Relaxed structures: CuAsS

The amount of Zn in CuAsS was varied, by putting it in place of one Cu atom in cells of 24 and 12 atoms. In each cell the atoms and the lattice relaxed.

Zn substituting for Cu in CuAsS (Pnma), 12.5% Zn, relaxed in r2SCAN (VASP):
24
Lattice="0.0145 -5.3261 3.8765 0.0145 -5.3261 -3.8765 11.3458 -0.0305 0" pbc="T T T"
Cu 9.36 -5.022 -3.022
As 5.509 -4.541 -3.022
S 1.889 -4.397 -3.022
As 5.906 -6.116 -1.157
Cu 7.683 -7.699 -1.096
As 0.173 -7.204 -1.073
S 9.464 -6.274 -1.089
Cu 1.972 -5.654 -1.104
Cu 7.668 -2.373 -1.072
As 0.159 -1.878 -1.094
S 3.778 -1.706 -1.117
S 3.792 -7.032 -1.05
S 7.591 -8.921 0.855
As 11.181 -8.802 0.855
Cu 3.703 -8.337 0.855
Cu 9.386 -5.037 0.855
As 5.58 -4.673 0.855
S 1.884 -4.424 0.855
S 7.588 -3.637 0.855
As 11.168 -3.455 0.855
Zn 3.723 -2.967 0.855
S 9.464 -6.274 2.799
Cu 1.972 -5.654 2.814
As 5.906 -6.116 2.866

Zn substituting for Cu in CuAsS (Pnma), 12.5% Zn, relaxed in PBEsol (VASP):
24
Lattice="0.0146 -5.2977 3.8524 0.0146 -5.2977 -3.8524 11.2656 -0.0307 0" pbc="T T T"
Cu 9.275 -5.009 -3.003
As 5.453 -4.509 -3.003
S 1.883 -4.384 -3.003
As 5.885 -6.093 -1.153
Cu 7.652 -7.68 -1.09
As 0.19 -7.161 -1.068
S 9.386 -6.227 -1.084
Cu 1.977 -5.604 -1.096
Cu 7.637 -2.382 -1.063
As 0.175 -1.863 -1.086
S 3.741 -1.702 -1.12
S 3.756 -6.999 -1.034
S 7.549 -8.859 0.849
As 11.082 -8.757 0.849
Cu 3.657 -8.278 0.849
Cu 9.3 -5.032 0.849
As 5.525 -4.647 0.849
S 1.874 -4.415 0.849
S 7.546 -3.607 0.849
As 11.066 -3.44 0.849
Zn 3.682 -2.939 0.849
S 9.386 -6.227 2.783
Cu 1.977 -5.604 2.794
As 5.885 -6.093 2.851

Zn substituting for Cu in CuAsS (Pnma), 25% Zn, relaxed in r2SCAN (VASP):
12
Lattice="0 0 4.0125 0.0174 -5.1978 0 11.3592 -0.0377 0" pbc="T T T"
Cu 9.38 -4.942 0.885
As 5.567 -4.583 0.885
S 1.867 -4.309 0.885
S 7.574 -3.535 0.885
As 11.151 -3.353 0.885
Zn 3.725 -2.893 0.885
Cu 7.689 -2.366 2.891
As 0.156 -1.859 2.891
S 3.799 -1.626 2.891
S 9.466 -0.929 2.891
As 5.955 -0.725 2.891
Cu 1.932 -0.294 2.891

Zn substituting for Cu in CuAsS (Pnma), 25% Zn, relaxed in PBEsol (VASP):
12
Lattice="0 0 3.9838 0.0214 -5.1722 0 11.2717 -0.0466 0" pbc="T T T"
Cu 9.286 -4.949 0.878
As 5.51 -4.563 0.878
S 1.852 -4.302 0.878
S 7.531 -3.512 0.878
As 11.039 -3.346 0.878
Zn 3.681 -2.871 0.878
Cu 7.659 -2.387 2.87
As 0.177 -1.845 2.87
S 3.765 -1.616 2.87
S 9.385 -0.917 2.87
As 5.936 -0.738 2.87
Cu 1.94 -0.267 2.87
